Ni15Cu4Ga (P4/mmm)

The starting structure is Materials Project mp-1224944.

Method
VASP relaxed the atoms and the lattice in PBE, with PBE PAW potentials (Ni_pv, Cu, Ga_d), a 520 eV cutoff, Gaussian smearing of 0.1 eV and 8×8×2 k-points along the computed cell's own vectors. The spins are collinear and spin–orbit coupling is left out, so no moment has an orbital part. An atom's moment is the part within a sphere round it, so the atoms' moments needn't add up to the cell's. In a test, such moments on V to Ni lay typically 0.2 to 0.4 μB from measured ordered moments. In a test, a search of spin orders like the one below ended with antiparallel spins for three in four known antiferromagnets, and with parallel ones for seven in eight ferromagnets.

Computing times, on virtual CPUs of a shared server
Method | k-points | Work | Runs | Total CPU time
PBE (VASP) | 8×8×2 | 1 cell of 20 atoms, relaxed | 5 | 10 h
A total includes any relaxation, mostly from another method's geometry, and further runs for band edges, spin states, other properties or references, whose cells and meshes can differ.

The PBE formation energy is against the pure elements, each relaxed by the same method, and has no fitted corrections. In a test on known compounds, such values lay typically 0.05 eV per atom from measured enthalpies, and over 0.18 in one case of ten. It doesn't show whether the crystal is stable against other compounds.

Structure
The crystal is tetragonal, P4/mmm (No. 123), with a = 3.545 Å, c = 17.688 Å. These and the sites are of the conventional cell, and the computed one has 20 atoms.

Element | Site | Position | Spin moment in PBE (μB)
Ni | 1c | 1/2, 1/2, 0 | 0.31
Ni | 2h | 1/2, 1/2, 0.2017 | 0.49
Ni | 2h | 1/2, 1/2, 0.4008 | 0.53
Ni | 4i | 0, 1/2, 0.1019 | 0.39
Ni | 4i | 0, 1/2, 0.3012 | 0.52
Ni | 2e | 0, 1/2, 1/2 | 0.52
Cu | 2g | 0, 0, 0.2016 | 0.02
Cu | 2g | 0, 0, 0.4005 | 0.00
Ga | 1a | 0, 0, 0 | −0.02

Results
Property | Method and value
Net spin moment of the 20-atom cell | PBE gives 6.72 μB
Formation energy | PBE gives −0.024 eV/atom
Volume | PBE gives 11.11 Å³ per atom

In PBE the state given has parallel spins, and no gap or one of under 0.1 eV. Its spins started with sizes of 1.5 μB on Ni. The crystal was first relaxed from a start with parallel spins, and two other patterns of signs were then tried at that geometry. The first state is the one given. The nearest other had no atom with a moment of 0.1 μB or more, with a net moment of 0.00 μB for this cell, and lay 18 meV per atom of Ni above it. An order that wasn't tried may lie lower. The relaxation kept the symmetry of the atoms and their starting spins. Any distortions of under 0.02 Å were then averaged out.